Crystal record: Ta3NbIr8 (P1)

This crystal was modelled from TaIr2 (C2/m) by replacing 25% of the Ta by Nb in an ordered pattern.

Method
We optimised the atoms and lattice with plane-wave r2SCAN in VASP. We then ran OFR2 (VASP) on the result. For comparison we relaxed it with PBEsol (VASP) and the machine-learned potential PET-OMat-S.

Computing times, on virtual CPUs of a shared Intel Xeon server
Method | k-points | One run
r2SCAN (VASP) | 7×6×5 | not given
PBEsol (VASP) | 7×6×5 | not given
OFR2 (VASP) | 7×6×5 | not given
PET-OMat-S | n/a | under 1 s on 1 CPU
PBEsol+DMFT (w2dynamics) | 8×6×6 | 19 min on 16 CPUs
One run is the wall time to compute the 12-atom cell from scratch, at fixed geometry with those k-points, plus any analysis of its bands, orbitals and charges, which differs between methods. DMFT's k-points and times are for primitive cells, which can have fewer atoms, and one run covers its bands and all the iterations of its loop.

OFR2 is an orbital-free form of r2SCAN, made for metals, which takes the density's Laplacian in place of the kinetic energy density. The density of states is a broadened average over interpolated bands, and can be 20% or more from the value at the Fermi level itself.

Structure
The crystal is triclinic (P1). Its primitive cell in extended XYZ format, in Å:
12
Lattice="-4.3842 -1.9829 -0.0014 -2.8671 1.9816 -5.3109 1.5165 -3.9657 -5.3106" pbc="T T T"
Nb -4.483 -0.001 -4.293
Ta -0.096 -1.983 -4.291
Ta -1.255 -3.967 -6.33
Ta -5.639 -1.983 -6.329
Ir -5.734 -3.967 -10.622
Ir -2.864 -1.984 -5.311
Ir -2.11 -1.988 -7.97
Ir -3.628 -1.979 -2.658
Ir -3.893 -3.965 -7.001
Ir -3.89 -0.001 -7.003
Ir -1.845 -0.003 -3.621
Ir -1.84 -3.965 -3.619

Properties
Property | r2SCAN | PBEsol | PET-OMat-S | OFR2
Formation energy (eV/atom) | −0.645 | −0.582 | −0.591 | n/a
Volume per atom (Å³) | 15.39 | 15.13 | 15.60 | n/a
Bulk modulus (GPa) | n/a | n/a | 280 | n/a
Density of states within 0.4 eV of E_F (states/eV per atom) | 0.58 | 0.65 | n/a | 0.63

It has no band gap in r2SCAN, and the states at the Fermi level are mainly Ir d. Dynamical mean-field theory (PBEsol+DMFT in w2dynamics; U = 3 eV and J = 0.48 eV on Nb d) describes the paramagnet at 600 K. Such results depend on U and J. The paramagnet is a Fermi liquid. It has a mass enhancement of 1.0 and no large unscreened d moment.

Stability
At 0 K, PET-OMat-S finds no imaginary vibration in a supercell of 24 atoms.